Relaxed structures: CdGa2Se4

In CdGa2Se4, a fraction x of the Ga atoms was replaced by Al. Every composition used one cell of 7 atoms with 2 of these sites, and the atoms and the lattice relaxed.

CdGa2Se4 (I-4), relaxed in PBEsol+D3 (GPAW):
{"group": "I-4", "cell": {"a": 5.649, "c": 10.714}, "sites": [["Cd", "2a", 0, 0, 0], ["Ga", "2b", 0, 0, 0.5], ["Ga", "2d", 0, 0.5, 0.75], ["Se", "8g", 0.2187, 0.2517, 0.3585]]}

CdGa2Se4 (I-4), relaxed in LAK (VASP):
{"group": "I-4", "cell": {"a": 5.893, "c": 11.057}, "sites": [["Cd", "2a", 0, 0, 0], ["Ga", "2b", 0, 0, 0.5], ["Ga", "2d", 0, 0.5, 0.75], ["Se", "8g", 0.2293, 0.2337, 0.3633]]}

CdAlGaSe4 (I-4), relaxed in PBEsol (our DFT code):
{"group": "I-4", "cell": {"a": 5.741, "c": 10.707}, "sites": [["Al", "2d", 0, 0.5, 0.75], ["Cd", "2a", 0, 0, 0], ["Ga", "2b", 0, 0, 0.5], ["Se", "8g", 0.225, 0.2421, 0.3596]]}

CdAlGaSe4 (I-4), relaxed in PBEsol+D3 (GPAW):
{"group": "I-4", "cell": {"a": 5.676, "c": 10.601}, "sites": [["Al", "2d", 0, 0.5, 0.75], ["Cd", "2a", 0, 0, 0], ["Ga", "2b", 0, 0, 0.5], ["Se", "8g", 0.2221, 0.248, 0.3577]]}

CdAlGaSe4 (I-4), relaxed in LAK (VASP):
{"group": "I-4", "cell": {"a": 5.916, "c": 10.886}, "sites": [["Al", "2d", 0, 0.5, 0.75], ["Cd", "2a", 0, 0, 0], ["Ga", "2b", 0, 0, 0.5], ["Se", "8g", 0.2294, 0.7666, 0.6379]]}

CdAlGaSe4 (I-4), relaxed in LDA (CP2K):
{"group": "I-4", "cell": {"a": 5.679, "c": 10.641}, "sites": [["Al", "2d", 0, 0.5, 0.75], ["Cd", "2a", 0, 0, 0], ["Ga", "2b", 0, 0, 0.5], ["Se", "8g", 0.2229, 0.2445, 0.3584]]}

CdAl2Se4 (I-4), relaxed in r2SCAN (our DFT code):
{"group": "I-4", "cell": {"a": 5.82, "c": 10.773}, "sites": [["Al", "2b", 0, 0, 0.5], ["Al", "2d", 0, 0.5, 0.75], ["Cd", "2a", 0, 0, 0], ["Se", "8g", 0.2307, 0.2309, 0.3636]]}

CdAl2Se4 (I-4), relaxed in PBEsol+D3 (GPAW):
{"group": "I-4", "cell": {"a": 5.67, "c": 10.63}, "sites": [["Al", "2b", 0, 0, 0.5], ["Al", "2d", 0, 0.5, 0.75], ["Cd", "2a", 0, 0, 0], ["Se", "8g", 0.222, 0.2444, 0.3596]]}

CdAl2Se4 (I-4), relaxed in LAK (VASP):
{"group": "I-4", "cell": {"a": 5.91, "c": 10.846}, "sites": [["Al", "2b", 0, 0, 0.5], ["Al", "2d", 0, 0.5, 0.75], ["Cd", "2a", 0, 0, 0], ["Se", "8g", 0.2252, 0.7677, 0.6358]]}
